Relaxed structures: Co2CuAl2

One point defect at a time was put into Co2CuAl2: Co-on-Al antisite; Cu vacancy. The perfect cell has 25 atoms. Its lattice was held, and the atoms relaxed.

A neutral Co-on-Al antisite in Co2CuAl2 (I4/mmm), 25-atom cell, spin-polarized, relaxed in PBEsol (VASP):
{"group": "I4", "cell": {"a": 6.311, "c": 14.876}, "sites": [["Al", "2a", 0, 0, 0.7932], ["Al", "8c", 0.097, 0.7013, 0.2913], ["Al", "8c", 0.111, 0.696, 0.5076], ["Co", "2a", 0, 0, 0.0103], ["Co", "2a", 0, 0, 0.1924], ["Co", "2a", 0, 0, 0.6001], ["Co", "8c", 0.1005, 0.6953, 0.1047], ["Co", "8c", 0.1007, 0.7031, 0.6966], ["Cu", "2a", 0, 0, 0.4033], ["Cu", "8c", 0.0989, 0.7024, 0.8998]]}

A neutral Cu vacancy in Co2CuAl2 (I4/mmm), 25-atom cell, spin-polarized, relaxed in PBEsol (VASP):
{"group": "I4/m", "cell": {"a": 6.311, "c": 14.876}, "sites": [["Al", "4e", 0, 0, 0.3885], ["Al", "16i", 0.0988, 0.7068, 0.1055], ["Co", "4e", 0, 0, 0.2052], ["Co", "16i", 0.101, 0.696, 0.2971], ["Cu", "8h", 0.0918, 0.704, 0.5]]}
